Relaxed structures: Ti2N2S

In Ti2N2S, one S atom in 6 was replaced by P, As or Sb. All runs used one cell of 30 atoms, in which the atoms and the lattice relaxed.

Ti2N2S (P63/mmc), relaxed in r2SCAN (VASP):
{"group": "P6_3/mmc", "cell": {"a": 3.393, "c": 12.112}, "sites": [["N", "4f", "1/3", "2/3", 0.5681], ["S", "2b", 0, 0, 0.25], ["Ti", "4f", "1/3", "2/3", 0.1005]]}

Ti2N2S (P63/mmc), relaxed in PBEsol (VASP):
{"group": "P6_3/mmc", "cell": {"a": 3.368, "c": 11.98}, "sites": [["N", "4f", "1/3", "2/3", 0.069], ["S", "2b", 0, 0, 0.25], ["Ti", "4f", "1/3", "2/3", 0.6009]]}

Ti2N2S (P63/mmc), relaxed in SG4 (VASP):
{"group": "P6_3/mmc", "cell": {"a": 3.363, "c": 11.958}, "sites": [["N", "4f", "1/3", "2/3", 0.569], ["S", "2b", 0, 0, 0.25], ["Ti", "4f", "1/3", "2/3", 0.1011]]}

P substituting for S in Ti2N2S (P63/mmc), 1 in 6, relaxed in r2SCAN (VASP):
{"group": "P-62m", "cell": {"a": 5.863, "c": 12.189}, "sites": [["N", "6i", 0, 0.3319, 0.1809], ["N", "6i", 0, 0.6645, 0.3173], ["P", "1b", 0, 0, 0.5], ["S", "1a", 0, 0, 0], ["S", "2c", "1/3", "2/3", 0], ["S", "2d", "1/3", "2/3", 0.5], ["Ti", "6i", 0, 0.3305, 0.3505], ["Ti", "6i", 0, 0.6665, 0.149]]}

P substituting for S in Ti2N2S (P63/mmc), 1 in 6, relaxed in PBEsol (VASP):
{"group": "P-62m", "cell": {"a": 5.822, "c": 12.052}, "sites": [["N", "6i", 0, 0.3321, 0.1802], ["N", "6i", 0, 0.6646, 0.3181], ["P", "1b", 0, 0, 0.5], ["S", "1a", 0, 0, 0], ["S", "2c", "1/3", "2/3", 0], ["S", "2d", "1/3", "2/3", 0.5], ["Ti", "6i", 0, 0.3307, 0.3509], ["Ti", "6i", 0, 0.6665, 0.1487]]}

P substituting for S in Ti2N2S (P63/mmc), 1 in 6, relaxed in SG4 (VASP):
{"group": "P-62m", "cell": {"a": 5.813, "c": 12.029}, "sites": [["N", "6i", 0, 0.3321, 0.1801], ["N", "6i", 0, 0.6646, 0.3181], ["P", "1b", 0, 0, 0.5], ["S", "1a", 0, 0, 0], ["S", "2c", "1/3", "2/3", 0], ["S", "2d", "1/3", "2/3", 0.5], ["Ti", "6i", 0, 0.3307, 0.3511], ["Ti", "6i", 0, 0.6665, 0.1485]]}

As substituting for S in Ti2N2S (P63/mmc), 1 in 6, relaxed in r2SCAN (VASP):
{"group": "P-62m", "cell": {"a": 5.871, "c": 12.26}, "sites": [["As", "1b", 0, 0, 0.5], ["N", "6i", 0, 0.3326, 0.1795], ["N", "6i", 0, 0.6655, 0.3154], ["S", "1a", 0, 0, 0], ["S", "2c", "1/3", "2/3", 0], ["S", "2d", "1/3", "2/3", 0.5], ["Ti", "6i", 0, 0.333, 0.3473], ["Ti", "6i", 0, 0.6668, 0.148]]}

As substituting for S in Ti2N2S (P63/mmc), 1 in 6, relaxed in PBEsol (VASP):
{"group": "P-62m", "cell": {"a": 5.83, "c": 12.128}, "sites": [["As", "1b", 0, 0, 0.5], ["N", "6i", 0, 0.3331, 0.1788], ["N", "6i", 0, 0.6661, 0.316], ["S", "1a", 0, 0, 0], ["S", "2c", "1/3", "2/3", 0], ["S", "2d", "1/3", "2/3", 0.5], ["Ti", "6i", 0, 0.3336, 0.3475], ["Ti", "6i", 0, 0.667, 0.1476]]}

As substituting for S in Ti2N2S (P63/mmc), 1 in 6, relaxed in SG4 (VASP):
{"group": "P-62m", "cell": {"a": 5.821, "c": 12.105}, "sites": [["As", "1b", 0, 0, 0.5], ["N", "6i", 0, 0.3331, 0.1787], ["N", "6i", 0, 0.6661, 0.3161], ["S", "1a", 0, 0, 0], ["S", "2c", "1/3", "2/3", 0], ["S", "2d", "1/3", "2/3", 0.5], ["Ti", "6i", 0, 0.3337, 0.3478], ["Ti", "6i", 0, 0.667, 0.1474]]}

Sb substituting for S in Ti2N2S (P63/mmc), 1 in 6, relaxed in r2SCAN (VASP):
{"group": "P-62m", "cell": {"a": 5.884, "c": 12.495}, "sites": [["N", "6i", 0, 0.3332, 0.1757], ["N", "6i", 0, 0.6661, 0.3099], ["S", "1a", 0, 0, 0], ["S", "2c", "1/3", "2/3", 0], ["S", "2d", "1/3", "2/3", 0.5], ["Sb", "1b", 0, 0, 0.5], ["Ti", "6i", 0, 0.3365, 0.3384], ["Ti", "6i", 0, 0.6672, 0.1449]]}

Sb substituting for S in Ti2N2S (P63/mmc), 1 in 6, relaxed in PBEsol (VASP):
{"group": "P-62m", "cell": {"a": 5.843, "c": 12.362}, "sites": [["N", "6i", 0, 0.3341, 0.1747], ["N", "6i", 0, 0.6675, 0.3105], ["S", "1a", 0, 0, 0], ["S", "2c", "1/3", "2/3", 0], ["S", "2d", "1/3", "2/3", 0.5], ["Sb", "1b", 0, 0, 0.5], ["Ti", "6i", 0, 0.3375, 0.3382], ["Ti", "6i", 0, 0.6676, 0.1444]]}

Sb substituting for S in Ti2N2S (P63/mmc), 1 in 6, relaxed in SG4 (VASP):
{"group": "P-62m", "cell": {"a": 5.834, "c": 12.337}, "sites": [["N", "6i", 0, 0.3342, 0.1748], ["N", "6i", 0, 0.6676, 0.3106], ["S", "1a", 0, 0, 0], ["S", "2c", "1/3", "2/3", 0], ["S", "2d", "1/3", "2/3", 0.5], ["Sb", "1b", 0, 0, 0.5], ["Ti", "6i", 0, 0.3377, 0.3386], ["Ti", "6i", 0, 0.6677, 0.1444]]}
